Relaxed structures: FeTe3

In FeTe3, every Fe atom was replaced by V, Zr or Sn. Each began in the structure of FeTe3, and the atoms and the lattice relaxed within its symmetry.

ZrTe3 (P21/m), relaxed in rev-vdW-DF2 (VASP):
{"group": "P2_1/m", "cell": {"a": 5.933, "b": 3.887, "c": 10.164, "beta": 97.7}, "sites": [["Te", "2e", 0.0732, 0.75, 0.8337], ["Te", "2e", 0.264, 0.25, 0.5556], ["Te", "2e", 0.4125, 0.25, 0.1604], ["Zr", "2e", 0.2108, 0.75, 0.3309]]}

SnTe3 (Pmmn), relaxed in rev-vdW-DF2 (VASP):
{"group": "Pmmn", "origin": 2, "cell": {"a": 4.538, "b": 6.24, "c": 9.009}, "sites": [["Sn", "2b", 0.25, 0.75, 0.371], ["Te", "2a", 0.25, 0.25, 0.3944], ["Te", "2a", 0.25, 0.25, 0.8706], ["Te", "2b", 0.25, 0.75, 0.8674]]}

SnTe3 (P21/m), held on the lattice of FeTe3, relaxed in rev-vdW-DF2 (VASP):
{"group": "P2_1/m", "cell": {"a": 6.256, "b": 3.52, "c": 9.384, "beta": 107.18}, "sites": [["Sn", "2e", 0.2175, 0.75, 0.3295], ["Te", "2e", 0.2452, 0.75, 0.8314], ["Te", "2e", 0.2487, 0.25, 0.0884], ["Te", "2e", 0.2808, 0.25, 0.5844]]}
